PbSi4C4Sn (P3m1)

PbSi4C4Sn was modelled from GeSi4C4Sn (P3m1; itself made from SiC by substitution) by replacing Ge by Pb.

We optimised the atoms and lattice with plane-wave PBE in VASP, keeping the symmetry. For comparison we relaxed it with the machine-learned potential PET-OMat-S.

Computing times, on virtual CPUs of a shared server
Method | k-points | One run
PBE (VASP) | 11×11×2 | 2.7 min on 1 CPU
r2SCAN (VASP) | 11×11×2 | 10 min on 1 CPU
PET-OMat-S | n/a | under 1 s on 1 CPU
One run is the wall time to compute the 10-atom cell from scratch, at fixed geometry with those k-points, plus any analysis of its bands, orbitals and charges, which differs between methods.

An atom moved by 1.2 Å as the cell relaxed, so its bonds may not be those that it was built with. The cell's proportions changed by 23% as it relaxed. A machine-learned potential finds that this structure, once disturbed, distorts and gains at least 19 meV per atom. The density of states is a broadened average over interpolated bands, and can be 20% or more from the value at the Fermi level itself. The formation energy's elemental references include diamond-cubic C.

The crystal is trigonal (P3m1). Its primitive cell in fractional coordinates:
a, b, c = 3.209, 3.209, 16.965 Å; α, β, γ = 90°, 90°, 120°
C 0.6667 0.3333 0.0655
C 0.3333 0.6667 0.9175
C 0.6667 0.3333 0.4002
C 0.3333 0.6667 0.2127
Si 0.6667 0.3333 0.508
Si 0.6667 0.3333 0.1774
Si 0.3333 0.6667 0.029
Si 0 0 0.8812
Pb 0 0 0.7148
Sn 0.3333 0.6667 0.3436

Method | Formation energy (eV/atom) | Volume per atom (Å³) | Density of states at E_F (states/eV per atom)
PBE | 0.289 | 15.13 | 0.18
PET-OMat-S | 0.290 | 15.15 | n/a

It has no band gap in PBE.

At 0 K, PET-OMat-S finds it unstable against strain. In PBE it is unstable against its elements.